Relaxed structures: CdMnSe2

Biaxial strain was applied to CdMnSe2 in the (100) plane. Positive strain is tensile. Indices refer to the conventional cell of the ordered crystal (Cm). On the cubic axes of the simpler crystal in which Mn and Cd aren't told apart, (100) is of the type {111}. The atoms and the rest of the lattice relaxed, so that the only stress is the imposed one.

CdMnSe2 (started in Pm), spin-polarized, relaxed in LDA (CP2K):
{"group": "Cm", "cell": {"a": 7.128, "b": 4.173, "c": 7.151, "beta": 109.41}, "sites": [["Cd", "2a", 0.0031, 0, 0.0058], ["Mn", "2a", 0.497, 0, 0.4928], ["Se", "2a", 0.1182, 0.5, 0.8578], ["Se", "2a", 0.1317, 0, 0.3936]]}

CdMnSe2 (Pm), +1% biaxial strain in the (100) plane, spin-polarized, relaxed in r2SCAN (VASP):
{"group": "Cm", "cell": {"a": 7.27, "b": 4.301, "c": 7.418, "beta": 109.68}, "sites": [["Cd", "2a", 0.4956, 0.5, 0.9958], ["Mn", "2a", 0.0001, 0.5, 0.5026], ["Se", "2a", 0.3729, 0.5, 0.6136], ["Se", "2a", 0.3814, 0, 0.138]]}

CdMnSe2 (Pm), +1% biaxial strain in the (100) plane, spin-polarized, relaxed in PBEsol (GPAW):
{"group": "Cm", "cell": {"a": 7.11, "b": 4.248, "c": 7.3, "beta": 109.64}, "sites": [["Cd", "2a", 0.4936, 0.5, 0.9943], ["Mn", "2a", 0.0009, 0.5, 0.5044], ["Se", "2a", 0.3724, 0.5, 0.6103], ["Se", "2a", 0.383, 0, 0.141]]}

CdMnSe2 (Pm), +1% biaxial strain in the (100) plane, spin-polarized, relaxed in LDA (CP2K):
{"group": "Cm", "cell": {"a": 7.074, "b": 4.214, "c": 7.223, "beta": 109.82}, "sites": [["Cd", "2a", 0.4936, 0.5, 0.9939], ["Mn", "2a", 0.0017, 0.5, 0.5061], ["Se", "2a", 0.3715, 0.5, 0.6076], ["Se", "2a", 0.3832, 0, 0.1424]]}

CdMnSe2 (Pm), +2% biaxial strain in the (100) plane, spin-polarized, relaxed in r2SCAN (VASP):
{"group": "Cm", "cell": {"a": 7.215, "b": 4.344, "c": 7.491, "beta": 109.97}, "sites": [["Cd", "2a", 0.006, 0, 0.0045], ["Mn", "2a", 0.0025, 0.5, 0.4987], ["Se", "2a", 0.1161, 0.5, 0.8616], ["Se", "2a", 0.1253, 0, 0.3852]]}

CdMnSe2 (Pm), +2% biaxial strain in the (100) plane, spin-polarized, relaxed in PBEsol (GPAW):
{"group": "Cm", "cell": {"a": 7.054, "b": 4.29, "c": 7.372, "beta": 109.96}, "sites": [["Cd", "2a", 0.0091, 0, 0.0061], ["Mn", "2a", 0.0009, 0.5, 0.4968], ["Se", "2a", 0.1151, 0.5, 0.8586], ["Se", "2a", 0.1249, 0, 0.3884]]}

CdMnSe2 (Pm), +2% biaxial strain in the (100) plane, spin-polarized, relaxed in LDA (CP2K):
{"group": "Cm", "cell": {"a": 7.021, "b": 4.256, "c": 7.294, "beta": 110.21}, "sites": [["Cd", "2a", 0.4907, 0.5, 0.9936], ["Mn", "2a", 0.0001, 0.5, 0.5049], ["Se", "2a", 0.3743, 0.5, 0.6089], ["Se", "2a", 0.3849, 0, 0.1427]]}

CdMnSe2 (Pm), +3% biaxial strain in the (100) plane, spin-polarized, relaxed in r2SCAN (VASP):
{"group": "Cm", "cell": {"a": 7.171, "b": 4.386, "c": 7.565, "beta": 110.39}, "sites": [["Cd", "2a", 0.0084, 0, 0.0051], ["Mn", "2a", 0.0039, 0.5, 0.4991], ["Se", "2a", 0.1144, 0.5, 0.8613], ["Se", "2a", 0.1233, 0, 0.3846]]}

CdMnSe2 (Pm), +3% biaxial strain in the (100) plane, spin-polarized, relaxed in PBEsol (GPAW):
{"group": "Cm", "cell": {"a": 7.001, "b": 4.332, "c": 7.445, "beta": 110.32}, "sites": [["Cd", "2a", 0.4886, 0.5, 0.9935], ["Mn", "2a", 0.4971, 0, 0.5021], ["Se", "2a", 0.3774, 0.5, 0.6127], ["Se", "2a", 0.3869, 0, 0.1417]]}

CdMnSe2 (Pm), +3% biaxial strain in the (100) plane, spin-polarized, relaxed in LDA (CP2K):
{"group": "Cm", "cell": {"a": 6.968, "b": 4.297, "c": 7.366, "beta": 110.56}, "sites": [["Cd", "2a", 0.0115, 0, 0.0067], ["Mn", "2a", 0.0021, 0.5, 0.4964], ["Se", "2a", 0.113, 0.5, 0.857], ["Se", "2a", 0.1234, 0, 0.3899]]}

CdMnSe2 (Pm), +3% biaxial strain in the (100) plane, other dimensions held, spin-polarized, relaxed in r2SCAN (VASP):
{"group": "Cm", "cell": {"a": 7.349, "b": 4.386, "c": 7.565, "beta": 109.94}, "sites": [["Cd", "2a", 0.0051, 0, 0.0035], ["Mn", "2a", 0.0007, 0.5, 0.4985], ["Se", "2a", 0.1183, 0.5, 0.8627], ["Se", "2a", 0.1259, 0, 0.3852]]}

CdMnSe2 (Pm), +3% biaxial strain in the (100) plane, other dimensions held, spin-polarized, relaxed in PBEsol (GPAW):
{"group": "Cm", "cell": {"a": 7.189, "b": 4.332, "c": 7.445, "beta": 109.78}, "sites": [["Cd", "2a", 0.0062, 0, 0.0047], ["Mn", "2a", 0.0006, 0.5, 0.4974], ["Se", "2a", 0.1163, 0.5, 0.8599], ["Se", "2a", 0.1269, 0, 0.388]]}

CdMnSe2 (Pm), +3% biaxial strain in the (100) plane, other dimensions held, spin-polarized, relaxed in LDA (CP2K):
{"group": "Cm", "cell": {"a": 7.152, "b": 4.297, "c": 7.366, "beta": 109.95}, "sites": [["Cd", "2a", 0.0059, 0, 0.005], ["Mn", "2a", 0.0002, 0.5, 0.4959], ["Se", "2a", 0.1158, 0.5, 0.8584], ["Se", "2a", 0.128, 0, 0.3906]]}
